Relaxed structures: CrMoCN

Superlattices of CrMoCN and TiMoCN were built with (0001) interfaces. Each has n planes of Cr and then n of Ti, and n was varied. Each stands free: its atoms and lattice relaxed, so the two kinds of layer share one in-plane lattice. The two pure crystals are given unstrained, in the same structure.

CrMoCN (P-3m1), relaxed in r2SCAN (VASP):
{"group": "P-3m1", "cell": {"a": 2.784, "c": 10.933}, "sites": [["C", "2d", "1/3", "2/3", 0.137], ["Cr", "2c", 0, 0, 0.251], ["Mo", "1a", 0, 0, 0], ["Mo", "1b", 0, 0, 0.5], ["N", "2d", "1/3", "2/3", 0.3669]]}

TiCrMo2C2N2 (P3m1), 1 + 1 superlattice, spin-polarized, relaxed in r2SCAN (VASP):
{"group": "P3m1", "cell": {"a": 2.843, "c": 11.082}, "sites": [["C", "1b", "1/3", "2/3", 0.8593], ["C", "1c", "2/3", "1/3", 0.1217], ["Cr", "1a", 0, 0, 0.7494], ["Mo", "1a", 0, 0, 0.5052], ["Mo", "1a", 0, 0, 0.9968], ["N", "1b", "1/3", "2/3", 0.6359], ["N", "1c", "2/3", "1/3", 0.379], ["Ti", "1a", 0, 0, 0.2528]]}

TiCrMo2C2N2 (P-3m1), 2 + 2 superlattice, spin-polarized, relaxed in r2SCAN (VASP):
{"group": "P-3m1", "cell": {"a": 2.846, "c": 22.149}, "sites": [["C", "2d", "1/3", "2/3", 0.1922], ["C", "2d", "1/3", "2/3", 0.6768], ["Cr", "2c", 0, 0, 0.3783], ["Mo", "1a", 0, 0, 0], ["Mo", "1b", 0, 0, 0.5], ["Mo", "2c", 0, 0, 0.2546], ["N", "2d", "1/3", "2/3", 0.064], ["N", "2d", "1/3", "2/3", 0.5643], ["Ti", "2c", 0, 0, 0.1263]]}

TiMoCN (P-3m1), spin-polarized, unstable to distortion according to a learned potential, relaxed in r2SCAN (VASP):
{"group": "P-3m1", "cell": {"a": 2.919, "c": 11.147}, "sites": [["C", "2d", "1/3", "2/3", 0.1231], ["Mo", "1a", 0, 0, 0], ["Mo", "1b", 0, 0, 0.5], ["N", "2d", "1/3", "2/3", 0.3759], ["Ti", "2c", 0, 0, 0.2509]]}
